Relaxed structures: La8AgCu2

Films of La8AgCu2 were cut with (010) or (110) faces. Each has the bulk's composition, and bare surfaces. Indices refer to the conventional cell of the ordered crystal (C2/m). The in-plane lattice was held at the bulk's, and all atoms relaxed.

The (010) surface of La8AgCu2 (C2/m), 7.7 Å film, relaxed in r2SCAN:
33
Lattice="17.9831 -0.1815 0 -0.4237 7.1181 0 0 0 18.1602" pbc="T T F"
La 14.492 0.937 6.082
La 3.068 5.999 6.082
Ag 8.78 3.468 6.416
La 0.564 1.783 6.506
La 5.647 2.077 6.507
La 11.912 4.859 6.507
La 16.996 5.154 6.506
La 10.801 0.932 6.81
La 6.758 6.005 6.81
Cu 3.05 3.225 6.918
Cu 14.51 3.711 6.918
Ag 0 0 9.08
Cu 5.785 0.442 9.08
La 3.051 1.036 9.08
La 8.307 1.871 9.08
La 12.557 2.354 9.08
La 16.247 2.507 9.08
La 1.313 4.429 9.08
La 5.002 4.583 9.08
La 9.253 5.066 9.08
La 14.508 5.9 9.08
Cu 11.774 6.494 9.08
Cu 3.05 3.225 11.243
Cu 14.51 3.711 11.243
La 10.801 0.932 11.35
La 6.758 6.005 11.35
La 0.564 1.783 11.654
La 5.647 2.077 11.653
Ag 8.78 3.468 11.744
La 11.912 4.859 11.653
La 16.996 5.154 11.654
La 14.492 0.937 12.078
La 3.068 5.999 12.078

The (010) surface of La8AgCu2 (C2/m), 7.7 Å film, relaxed in PBEsol:
33
Lattice="17.4548 0.0048 0 -0.339 6.9751 0 0 0 18.1602" pbc="T T F"
La 14.033 0.838 6.273
La 3.082 6.142 6.273
Ag 8.558 3.49 6.428
La 0.349 1.786 6.494
La 16.767 5.194 6.494
La 5.479 2.368 6.607
La 11.637 4.612 6.607
La 10.467 0.859 6.803
La 6.649 6.121 6.803
Cu 2.793 3.238 6.851
Cu 14.323 3.742 6.851
Ag 0 0 9.08
Cu 5.645 0.574 9.08
La 2.923 1.126 9.08
La 8.235 1.898 9.08
La 12.31 2.372 9.08
La 15.775 2.636 9.08
La 1.341 4.344 9.08
La 4.806 4.608 9.08
La 8.881 5.082 9.08
La 14.193 5.854 9.08
Cu 11.471 6.406 9.08
Cu 2.793 3.238 11.31
Cu 14.323 3.742 11.31
La 10.467 0.859 11.357
La 6.649 6.121 11.357
La 5.479 2.368 11.554
La 11.637 4.612 11.554
La 0.349 1.786 11.666
Ag 8.558 3.49 11.732
La 16.767 5.194 11.666
La 14.033 0.838 11.887
La 3.082 6.142 11.887

The (110) surface of La8AgCu2 (C2/m), 14.8 Å film, relaxed in r2SCAN:
33
Lattice="7.1303 0.0727 0 -3.0357 9.3199 0 0 0 27.6107" pbc="T T F"
La -1.177 9.229 6.602
La 2.979 6.695 7.354
La -1.047 4.459 7.78
Cu 0.109 7.066 7.834
La 2.816 3.247 8.268
Ag 0.189 1.506 8.696
La 4.442 0.161 9.047
La -2.046 7.799 9.815
Cu 4.179 5.227 10.336
La 1.247 5.619 10.424
La 5.486 2.765 11.108
La 1.851 1.788 11.376
La 2.784 8.262 12.23
Cu -0.076 8.578 12.207
La -1.045 6 12.96
La 2.883 4.55 13.365
Ag 0.031 3.013 13.805
La 4.309 1.55 14.246
La 1.106 0.027 14.65
Cu 4.232 6.841 15.404
La 1.371 7.157 15.38
La 5.34 4.312 16.235
La 1.705 3.334 16.503
La 5.944 0.48 17.187
Cu 3.013 0.872 17.275
La -0.928 7.547 17.796
La 2.749 5.939 18.564
Ag -0.128 4.521 18.914
La 4.376 2.852 19.343
La 1.108 1.568 19.831
Cu 4.047 8.353 19.777
La 1.177 8.724 20.257
La -1.798 6.118 21.008

The (110) surface of La8AgCu2 (C2/m), 14.8 Å film, relaxed in PBEsol:
33
Lattice="6.9833 -0.0018 0 -3.0682 9.0919 0 0 0 27.6107" pbc="T T F"
La -1.228 8.951 6.711
La 2.933 6.513 7.626
La -1.091 4.218 7.832
Cu 0.026 6.807 7.952
La 2.687 3.123 8.398
Ag 0.141 1.336 8.738
La 4.277 0.111 9.23
La -2.067 7.552 9.926
Cu 3.976 4.957 10.434
La 1.037 5.415 10.506
La 5.326 2.535 11.163
La 1.741 1.798 11.414
La 2.712 7.934 12.223
Cu -0.114 8.414 12.204
La -1.054 5.843 13.022
La 2.809 4.419 13.379
Ag -0.001 2.929 13.805
La 4.173 1.438 14.231
La 1.053 0.016 14.589
Cu 4.027 6.535 15.407
La 1.202 7.014 15.387
La 5.241 4.059 16.196
La 1.656 3.322 16.447
La 5.945 0.442 17.104
Cu 3.005 0.9 17.177
La -1.002 7.398 17.684
La 2.705 5.745 18.381
Ag -0.142 4.523 18.873
La 4.294 2.734 19.212
Cu 3.888 8.142 19.658
La 1.09 1.641 19.779
La 0.98 8.436 19.985
La -1.842 6 20.9
